InSb2Te2Se2 (P2/m)

InSb2Te2Se2 was modelled from InSb2Te4 (R-3m) by replacing 50% of the Te by Se in an ordered pattern.

The geometry is from rev-vdW-DF2 (VASP, 450 eV cutoff) under symmetry constraints.

Computing times, on virtual CPUs of a shared Intel Xeon server
Method | k-points | One run
rev-vdW-DF2 (VASP) | 7×4×2 | 84 s on 12 CPUs
r2SCAN+D3(BJ) (VASP) | 7×4×2 | 6.9 min on 2 CPUs
MS1 (VASP) | 7×4×2 | 8.6 min on 2 CPUs
One run is the wall time to compute the 14-atom cell from scratch, at fixed geometry with those k-points, plus any analysis of its bands, orbitals and charges, which differs between methods.

The density of states is a broadened average over interpolated bands, and can be 20% or more from the value at the Fermi level itself. The k-mesh alone changes the proportions of a cell here by 0.9%, so axial ratios and single lattice constants are uncertain by about that much.

data_InSb2Te2Se2
_symmetry_space_group_name_H-M 'P2/m'
_symmetry_Int_Tables_number 10
_cell_length_a 7.245
_cell_length_b 4.234
_cell_length_c 13.606
_cell_angle_alpha 90
_cell_angle_beta 101.23
_cell_angle_gamma 90
loop_
_atom_site_label
_atom_site_fract_x
_atom_site_fract_y
_atom_site_fract_z
In1 0 0 0
In2 0.5 0.5 0
Sb1 0.0775 0.5 0.731
Sb2 0.436 0 0.2913
Se1 0.1309 0 0.3858
Te1 0.345 0.5 0.5788
Se2 0.7182 0 0.1342
Te2 0.2169 0.5 0.1349

Formation energy (eV/atom): rev-vdW-DF2 gives −0.221
Volume per atom (Å³): rev-vdW-DF2 gives 29.24
Density of states within 0.4 eV of E_F (states/eV per atom): rev-vdW-DF2 gives 0.36

It has no band gap in rev-vdW-DF2.

Its rev-vdW-DF2 energy of mixing from InSb2Te4 and InSb2Se4 in the R-3m structure is +14 meV/atom.